Relaxed structures: FeNi5

One point defect at a time was put into FeNi5: Fe vacancy; Ni vacancy (site 1 of 5); Fe-on-Ni antisite (site 3 of 5). The perfect cell has 36 atoms. Its lattice was held, and the atoms relaxed.

FeNi5 (Amm2), spin-polarized, relaxed in PBEsol:
{"group": "Amm2", "cell": {"a": 4.013, "b": 2.458, "c": 12.797}, "sites": [["Fe", "2a", 0, 0, 0.9998], ["Ni", "2a", 0, 0, 0.3323], ["Ni", "2a", 0, 0, 0.6655], ["Ni", "2b", 0.5, 0, 0.1106], ["Ni", "2b", 0.5, 0, 0.4424], ["Ni", "2b", 0.5, 0, 0.7768]]}

A neutral Fe vacancy in FeNi5 (Amm2), 36-atom cell, spin-polarized, relaxed in PBEsol:
{"group": "Imm2", "cell": {"a": 7.373, "b": 8.026, "c": 12.797}, "sites": [["Fe", "2b", 0, 0.5, 0.0003], ["Fe", "4c", 0.1677, 0, 0.4988], ["Fe", "4c", 0.1811, 0.5, 0.4995], ["Ni", "2a", 0, 0, 0.3331], ["Ni", "2a", 0, 0, 0.6647], ["Ni", "2b", 0, 0.5, 0.3341], ["Ni", "2b", 0, 0.5, 0.6619], ["Ni", "4c", 0.1646, 0, 0.8336], ["Ni", "4c", 0.1646, 0, 0.165], ["Ni", "4c", 0.1658, 0.5, 0.1659], ["Ni", "4c", 0.1664, 0.5, 0.8312], ["Ni", "4d", 0, 0.2468, 0.1091], ["Ni", "4d", 0, 0.2494, 0.7768], ["Ni", "4d", 0, 0.2531, 0.444], ["Ni", "8e", 0.1644, 0.2491, 0.9429], ["Ni", "8e", 0.1663, 0.2504, 0.2772], ["Ni", "8e", 0.1683, 0.2502, 0.6106]]}

A neutral Fe vacancy in FeNi5 (Amm2), 36-atom cell, spin-polarized, relaxed in r2SCAN:
{"group": "Imm2", "cell": {"a": 7.447, "b": 8.064, "c": 12.863}, "sites": [["Fe", "2b", 0, 0.5, 0.0005], ["Fe", "4c", 0.1684, 0, 0.4987], ["Fe", "4c", 0.1833, 0.5, 0.4988], ["Ni", "2a", 0, 0, 0.3328], ["Ni", "2a", 0, 0, 0.6647], ["Ni", "2b", 0, 0.5, 0.3344], ["Ni", "2b", 0, 0.5, 0.6612], ["Ni", "4c", 0.1643, 0, 0.8326], ["Ni", "4c", 0.1648, 0, 0.1657], ["Ni", "4c", 0.1654, 0.5, 0.1665], ["Ni", "4c", 0.1662, 0.5, 0.8302], ["Ni", "4d", 0, 0.2458, 0.1094], ["Ni", "4d", 0, 0.2495, 0.7769], ["Ni", "4d", 0, 0.2532, 0.4437], ["Ni", "8e", 0.164, 0.249, 0.942], ["Ni", "8e", 0.1661, 0.2505, 0.278], ["Ni", "8e", 0.169, 0.2498, 0.6115]]}

A neutral Ni vacancy (site 1 of 5) in FeNi5 (Amm2), 36-atom cell, spin-polarized, relaxed in PBEsol:
{"group": "Imm2", "cell": {"a": 7.373, "b": 8.026, "c": 12.797}, "sites": [["Fe", "2a", 0, 0, 0.6667], ["Fe", "2b", 0, 0.5, 0.667], ["Fe", "4c", 0.1659, 0, 0.1639], ["Fe", "4c", 0.1671, 0.5, 0.1673], ["Ni", "2a", 0, 0, 0.331], ["Ni", "2b", 0, 0.5, 0.3327], ["Ni", "2b", 0, 0.5, 0.9992], ["Ni", "4c", 0.1646, 0, 0.8347], ["Ni", "4c", 0.1669, 0.5, 0.8321], ["Ni", "4c", 0.1672, 0, 0.4986], ["Ni", "4c", 0.1677, 0.5, 0.4991], ["Ni", "4d", 0, 0.2469, 0.1069], ["Ni", "4d", 0, 0.2486, 0.7779], ["Ni", "4d", 0, 0.2499, 0.4434], ["Ni", "8e", 0.1649, 0.247, 0.9441], ["Ni", "8e", 0.1669, 0.25, 0.2772], ["Ni", "8e", 0.1672, 0.2504, 0.6089]]}

A neutral Ni vacancy (site 1 of 5) in FeNi5 (Amm2), 36-atom cell, spin-polarized, relaxed in r2SCAN:
{"group": "Imm2", "cell": {"a": 7.447, "b": 8.064, "c": 12.863}, "sites": [["Fe", "2a", 0, 0, 0.3332], ["Fe", "2b", 0, 0.5, 0.3339], ["Fe", "4c", 0.1656, 0, 0.8296], ["Fe", "4c", 0.1674, 0.5, 0.8336], ["Ni", "2a", 0, 0, 0.997], ["Ni", "2b", 0, 0.5, 0.6653], ["Ni", "2b", 0, 0.5, 0.9994], ["Ni", "4c", 0.1642, 0, 0.5019], ["Ni", "4c", 0.1651, 0.5, 0.1647], ["Ni", "4c", 0.1661, 0, 0.1643], ["Ni", "4c", 0.1665, 0.5, 0.4993], ["Ni", "4d", 0, 0.2467, 0.7734], ["Ni", "4d", 0, 0.2483, 0.4454], ["Ni", "4d", 0, 0.2496, 0.1102], ["Ni", "8e", 0.1644, 0.2466, 0.6113], ["Ni", "8e", 0.1671, 0.2499, 0.945], ["Ni", "8e", 0.1674, 0.2503, 0.2749]]}

A neutral Fe-on-Ni antisite (site 3 of 5) in FeNi5 (Amm2), 36-atom cell, spin-polarized, relaxed in PBEsol:
{"group": "Imm2", "cell": {"a": 7.373, "b": 8.026, "c": 12.797}, "sites": [["Fe", "2b", 0, 0.5, 0.778], ["Fe", "4d", 0, 0.2469, 0.6656], ["Fe", "8e", 0.1672, 0.2502, 0.1663], ["Ni", "2a", 0, 0, 0.1093], ["Ni", "2a", 0, 0, 0.4435], ["Ni", "2a", 0, 0, 0.7778], ["Ni", "2b", 0, 0.5, 0.1089], ["Ni", "2b", 0, 0.5, 0.4434], ["Ni", "4c", 0.1661, 0.5, 0.61], ["Ni", "4c", 0.1662, 0, 0.9435], ["Ni", "4c", 0.1666, 0, 0.6094], ["Ni", "4c", 0.1666, 0.5, 0.2773], ["Ni", "4c", 0.1669, 0.5, 0.9438], ["Ni", "4c", 0.1678, 0, 0.2773], ["Ni", "4d", 0, 0.2498, 0.332], ["Ni", "4d", 0, 0.2501, 0.9988], ["Ni", "8e", 0.1668, 0.2505, 0.4987], ["Ni", "8e", 0.1672, 0.2505, 0.832]]}

A neutral Fe-on-Ni antisite (site 3 of 5) in FeNi5 (Amm2), 36-atom cell, spin-polarized, relaxed in r2SCAN:
{"group": "Imm2", "cell": {"a": 7.447, "b": 8.064, "c": 12.863}, "sites": [["Fe", "2b", 0, 0.5, 0.4455], ["Fe", "4d", 0, 0.2451, 0.3315], ["Fe", "8e", 0.1686, 0.2499, 0.8326], ["Ni", "2a", 0, 0, 0.1106], ["Ni", "2a", 0, 0, 0.446], ["Ni", "2a", 0, 0, 0.7757], ["Ni", "2b", 0, 0.5, 0.1105], ["Ni", "2b", 0, 0.5, 0.7752], ["Ni", "4c", 0.1657, 0.5, 0.2763], ["Ni", "4c", 0.1661, 0, 0.6109], ["Ni", "4c", 0.1666, 0, 0.2755], ["Ni", "4c", 0.1667, 0.5, 0.945], ["Ni", "4c", 0.1669, 0.5, 0.6111], ["Ni", "4c", 0.1675, 0, 0.9451], ["Ni", "4d", 0, 0.25, 0.9986], ["Ni", "4d", 0, 0.25, 0.6651], ["Ni", "8e", 0.167, 0.2506, 0.1641], ["Ni", "8e", 0.1674, 0.2501, 0.499]]}
